RuCoIrNiSi8 (P2/m)

RuCoIrNiSi8 was modelled from RuCo2NiSi8 (P2/m; itself made from NiSi2 by substitution) by replacing 50% of the Co by Ir in an ordered pattern.

Method
The DFT code relaxed the cell in PBE, with the DFT code's soft PAW datasets, plane waves to 420 eV, Gaussian smearing of 0.1 eV. A copy was also relaxed with the machine-learned potential PET-OMat-S and r2SCAN.

Computing times, on virtual CPUs of a shared Intel Xeon (Granite Rapids) server
Method | k-points | One run
PBE | 5×8×5 | 1.9 min on 1 CPU
r2SCAN | 5×8×5 | 77 s on 1 CPU
PET-OMat-S | n/a | under 1 s on 1 CPU
One run is the wall time to compute the 12-atom cell from scratch, at fixed geometry with those k-points, plus any analysis of its bands, orbitals and charges, which differs between methods.

The density of states is a broadened average over interpolated bands, and can be 20% or more from the value at the Fermi level itself. The properties listed below are for a state with no moment on Co or Ni.

Structure
The crystal is monoclinic, P2/m (No. 10), with a = 6.886 Å, b = 3.870 Å, c = 6.905 Å, β = 111.9°. Its sites are Si 2n (0.131, 1/2, 0.861), 2n (0.364, 1/2, 0.628), 2m (0.117, 0, 0.388), 2m (0.386, 0, 0.120); Ir 1a (0, 0, 0); Co 1f (0, 1/2, 1/2); Ni 1e (1/2, 1/2, 0); Ru 1g (1/2, 0, 1/2).

Properties
Property | Method and value
Formation energy (eV/atom) | PBE gives −0.408, PET-OMat-S gives −0.402, r2SCAN gives −0.407
Volume per atom (Å³) | PBE gives 14.23, PET-OMat-S gives 14.25, r2SCAN gives 13.81
Bulk modulus (GPa) | PET-OMat-S gives 160
Density of states within 0.4 eV of E_F (states/eV per atom) | PBE gives 0.35, r2SCAN gives 0.31

It has no band gap in PBE.

Stability
At 0 K, PET-OMat-S finds no imaginary vibration in a supercell of 24 atoms.